Relaxed structures: BiSbNb2Cl16

A uniaxial stress strained BiSbNb2Cl16 along [010]. Positive strain is tensile. Indices refer to the conventional cell of the ordered crystal (C2). The atoms and the rest of the lattice relaxed, so that the only stress is the imposed one.

BiSbNb2Cl16 (C2), relaxed in PBE+D3(BJ) (VASP):
{"group": "C2", "cell": {"a": 12.448, "b": 15.036, "c": 7.354, "beta": 123.5}, "sites": [["Bi", "2b", 0, 0.6598, 0.5], ["Cl", "4c", 0.0218, 0.0594, 0.2799], ["Cl", "4c", 0.0229, 0.8158, 0.7826], ["Cl", "4c", 0.0233, 0.3182, 0.7829], ["Cl", "4c", 0.0235, 0.5523, 0.2689], ["Cl", "4c", 0.2403, 0.2044, 0.2172], ["Cl", "4c", 0.245, 0.7021, 0.2175], ["Cl", "4c", 0.2456, 0.9274, 0.2317], ["Cl", "4c", 0.2497, 0.429, 0.231], ["Nb", "4c", 0.2491, 0.3294, 0.9984], ["Sb", "2b", 0, 0.1641, 0.5]]}

BiSbNb2Cl16 (C2), +1% uniaxial strain along [010], relaxed in PBE+D3(BJ) (VASP):
{"group": "C2", "cell": {"a": 12.406, "b": 15.188, "c": 7.338, "beta": 123.63}, "sites": [["Bi", "2b", 0, 0.6594, 0.5], ["Cl", "4c", 0.0215, 0.0602, 0.2794], ["Cl", "4c", 0.0217, 0.8155, 0.7798], ["Cl", "4c", 0.0224, 0.3181, 0.7805], ["Cl", "4c", 0.0231, 0.5527, 0.2685], ["Cl", "4c", 0.2396, 0.2054, 0.217], ["Cl", "4c", 0.244, 0.7031, 0.2167], ["Cl", "4c", 0.2449, 0.9263, 0.2315], ["Cl", "4c", 0.2496, 0.428, 0.2314], ["Nb", "4c", 0.2493, 0.3292, 0.9987], ["Sb", "2b", 0, 0.164, 0.5]]}

BiSbNb2Cl16 (C2), +2% uniaxial strain along [010], relaxed in PBE+D3(BJ) (VASP):
{"group": "C2", "cell": {"a": 12.365, "b": 15.338, "c": 7.329, "beta": 123.79}, "sites": [["Bi", "2b", 0, 0.6589, 0.5], ["Cl", "4c", 0.0204, 0.815, 0.7767], ["Cl", "4c", 0.0213, 0.0611, 0.2793], ["Cl", "4c", 0.0216, 0.318, 0.7782], ["Cl", "4c", 0.023, 0.553, 0.2686], ["Cl", "4c", 0.2388, 0.2063, 0.2166], ["Cl", "4c", 0.243, 0.7039, 0.2157], ["Cl", "4c", 0.244, 0.9251, 0.2307], ["Cl", "4c", 0.2497, 0.4269, 0.2316], ["Nb", "4c", 0.2496, 0.329, 0.9991], ["Sb", "2b", 0, 0.1641, 0.5]]}

BiSbNb2Cl16 (C2), +3% uniaxial strain along [010], relaxed in PBE+D3(BJ) (VASP):
{"group": "C2", "cell": {"a": 12.321, "b": 15.488, "c": 7.326, "beta": 123.95}, "sites": [["Bi", "2b", 0, 0.6584, 0.5], ["Cl", "4c", 0.0188, 0.8143, 0.7734], ["Cl", "4c", 0.021, 0.3181, 0.7762], ["Cl", "4c", 0.0215, 0.0622, 0.2797], ["Cl", "4c", 0.0231, 0.5532, 0.2691], ["Cl", "4c", 0.238, 0.2072, 0.2161], ["Cl", "4c", 0.2418, 0.7048, 0.2142], ["Cl", "4c", 0.2426, 0.9241, 0.229], ["Cl", "4c", 0.2499, 0.9258, 0.7676], ["Nb", "4c", 0.2499, 0.8288, 0.0001], ["Sb", "2b", 0, 0.1644, 0.5]]}

BiSbNb2Cl16 (C2), +3% uniaxial strain along [010], other dimensions held, relaxed in PBE+D3(BJ) (VASP):
{"group": "C2", "cell": {"a": 12.448, "b": 15.488, "c": 7.354, "beta": 123.5}, "sites": [["Bi", "2b", 0, 0.6594, 0.5], ["Cl", "4c", 0.022, 0.0633, 0.2814], ["Cl", "4c", 0.0222, 0.8139, 0.7801], ["Cl", "4c", 0.0234, 0.5541, 0.2708], ["Cl", "4c", 0.0242, 0.3178, 0.7831], ["Cl", "4c", 0.2407, 0.2069, 0.2185], ["Cl", "4c", 0.2433, 0.9234, 0.2292], ["Cl", "4c", 0.2448, 0.7043, 0.2166], ["Cl", "4c", 0.2493, 0.9255, 0.7682], ["Nb", "4c", 0.2499, 0.8282, 0.0001], ["Sb", "2b", 0, 0.1656, 0.5]]}
